Crystal record: In2GaAuSb4 (R3m)

In2GaAuSb4 was derived from InGaSb2 (R3m; itself made from GaSb by substitution) by making a 1 + 1 superlattice of Ga and Al (0001) planes ({111} on the underlying cubic axes), then replacing Al by Au.

How was it computed?
The geometry is from PBE (VASP, 520 eV cutoff) under symmetry constraints. Values from the machine-learned potential PET-OMat-S follow a separate relaxation.

Computing times, on virtual CPUs of a shared server
Method | k-points | One run
PBE (VASP) | 9×9×9 | 4.4 min on 4 CPUs
PET-OMat-S | n/a | under 1 s on 1 CPU
One run is the wall time to compute the 8-atom cell from scratch, at fixed geometry with those k-points, plus any analysis of its bands, orbitals and charges, which differs between methods.

The density of states is a broadened average over interpolated bands, and can be 20% or more from the value at the Fermi level itself.

What does the calculation predict?
Property | Method and value
Formation energy (eV/atom) | PBE gives −0.033, PET-OMat-S gives −0.037
Volume per atom (Å³) | PBE gives 33.14, PET-OMat-S gives 33.13
Bulk modulus (GPa) | PET-OMat-S gives 41
Density of states at E_F (states/eV per atom) | PBE gives 0.47

It has no band gap in PBE.

What is known of its stability?
At 0 K, PET-OMat-S finds no imaginary vibration in a supercell of 32 atoms.

Where are the atoms?
{"space_group": "R3m (No. 160, hexagonal axes)", "abc_angstrom": [4.508, 4.508, 45.201], "angles": [90, 90, 120], "sites": [["Au", "3a", 0, 0, 0.751], ["Ga", "3a", 0, 0, 0.2497], ["In", "3a", 0, 0, 0.4989], ["In", "3a", 0, 0, 0.9989], ["Sb", "3a", 0, 0, 0.6907], ["Sb", "3a", 0, 0, 0.1901], ["Sb", "3a", 0, 0, 0.4355], ["Sb", "3a", 0, 0, 0.9352]]}